Tetragonal BaFeCO2 from first principles

This crystal was derived from SrFeCO2 (P4/mmm; itself made from SrFeO3 by substitution) by replacing Sr by Ba.

Method
We optimised the atoms and lattice with plane-wave PBE in GPAW, keeping the symmetry. We then ran LAK (VASP) on the result. For comparison we relaxed it with the machine-learned potential SevenNet-0 and rev-vdW-DF2 (VASP).

Computing times, on virtual CPUs of a shared server
Method | k-points | One run
PBE (GPAW) | 9×9×10 | 1.8 min on 4 CPUs
rev-vdW-DF2 (VASP) | 9×9×10 | not given
LAK (VASP) | 9×9×10 | not given
SevenNet-0 | n/a | under 1 s on 1 CPU
One run is the wall time to compute the 5-atom cell from scratch, at fixed geometry with those k-points, plus any analysis of its bands, orbitals and charges, which differs between methods.

A machine-learned potential finds that this structure, once disturbed, distorts and gains at least 15 meV per atom. The density of states is a broadened average over interpolated bands, and can be 20% or more from the value at the Fermi level itself. The formation energy's elemental references include diamond-cubic C. Bulk BaFeCO2 was computed with parallel spins. At its relaxed geometry under PBE, one antiparallel start ends about 225 meV per magnetic atom higher, and no other order was tried.

Properties
Formation energy (eV/atom): PBE gives −0.700, rev-vdW-DF2 gives −0.899
Spin moment per atom (μB): PBE gives 0.34, LAK gives 0.38, rev-vdW-DF2 gives 0.33
Volume per atom (Å³): PBE gives 13.04, SevenNet-0 gives 13.31, rev-vdW-DF2 gives 12.74
Bulk modulus (GPa): SevenNet-0 gives 114
Density of states at E_F (states/eV per atom): PBE gives 0.33, LAK gives 0.15, rev-vdW-DF2 gives 0.37

It has no band gap in PBE.

Stability
At 0 K, SevenNet-0 finds it unstable, with imaginary vibration at the zone centre (down to 253i cm⁻¹).

Structure
data_BaFeCO2
_symmetry_space_group_name_H-M 'P4/mmm'
_symmetry_Int_Tables_number 123
_cell_length_a 4.17
_cell_length_b 4.17
_cell_length_c 3.749
_cell_angle_alpha 90
_cell_angle_beta 90
_cell_angle_gamma 90
loop_
_atom_site_label
_atom_site_fract_x
_atom_site_fract_y
_atom_site_fract_z
C1 0.5 0.5 0
O1 0 0.5 0.5
Fe1 0.5 0.5 0.5
Ba1 0 0 0